Relaxed structures: TaNbAsP

Shear strain was applied to TaNbAsP between [001] and [010]. The strain is the decrease of the right angle between them, in hundredths of a radian. Indices refer to the conventional cell of the ordered crystal (Imm2). Only the atoms relaxed in the strained cells.

TaNbAsP (Imm2), +2.25% shear strain between [001] and [010], relaxed in PBEsol (VASP):
{"group": "Cm", "cell": {"a": 11.864, "b": 3.344, "c": 3.405, "beta": 105.39}, "sites": [["As", "2a", 0.0827, 0, 0.0852], ["Nb", "2a", 0.4957, 0, 0.5023], ["P", "2a", 0.3321, 0.5, 0.3261], ["Ta", "2a", 0.2547, 0, 0.7516]]}

TaNbAsP (Imm2), +4.5% shear strain between [001] and [010], relaxed in PBEsol (VASP):
{"group": "Cm", "cell": {"a": 11.792, "b": 3.344, "c": 3.406, "beta": 104.19}, "sites": [["As", "2a", 0.0827, 0, 0.0877], ["Nb", "2a", 0.4957, 0, 0.5086], ["P", "2a", 0.3322, 0.5, 0.3203], ["Ta", "2a", 0.2546, 0, 0.7486]]}

TaNbAsP (Imm2), +6.75% shear strain between [001] and [010], relaxed in PBEsol (VASP):
{"group": "Cm", "cell": {"a": 11.721, "b": 3.344, "c": 3.407, "beta": 102.99}, "sites": [["As", "2a", 0.0826, 0, 0.0903], ["Nb", "2a", 0.4957, 0, 0.5147], ["P", "2a", 0.3323, 0.5, 0.3146], ["Ta", "2a", 0.2546, 0, 0.7456]]}
